Tetragonal ZrCoAuIn from first principles

This crystal was modelled from ZrNiAuIn (P4mm; itself made from ZrNi2In by substitution) by replacing Ni by Co.

Structure relaxed by PBE in the program Quantum ESPRESSO. Relaxed separately: the machine-learned potential PET-OMat-S.

Computing times, on virtual CPUs of a shared server
Method | k-points | One run
PBE (Quantum ESPRESSO) | 11×11×6 | 2.8 min on 2 CPUs
PET-OMat-S | n/a | under 1 s on 1 CPU
One run is the wall time to compute the 4-atom cell from scratch, at fixed geometry with those k-points, plus any analysis of its bands, orbitals and charges, which differs between methods.

The density of states is a broadened average over interpolated bands, and can be 20% or more from the value at the Fermi level itself. The properties listed below are for a state with no moment on Co. The Fermi velocity is from interpolated bands, which at times puts it 10 to 20% too low.

The crystal is tetragonal (P4mm). Its primitive cell in fractional coordinates:
a, b, c = 3.283, 3.283, 6.742 Å; α, β, γ = 90°, 90°, 90°
Co 0.5 0.5 0.2782
Zr 0 0 0.467
In 0 0 0.0184
Au 0.5 0.5 0.7365

Property | PBE | PET-OMat-S
Formation energy (eV/atom) | −0.248 | −0.270
Volume per atom (Å³) | 18.17 | 18.29
Bulk modulus (GPa) | n/a | 95
Density of states at E_F (states/eV per atom) | 0.64 | n/a
Mean Fermi velocity (10⁵ m/s) | 3.5 | n/a

It has no band gap in PBE.

At 0 K, PET-OMat-S finds no imaginary vibration in a supercell of 16 atoms.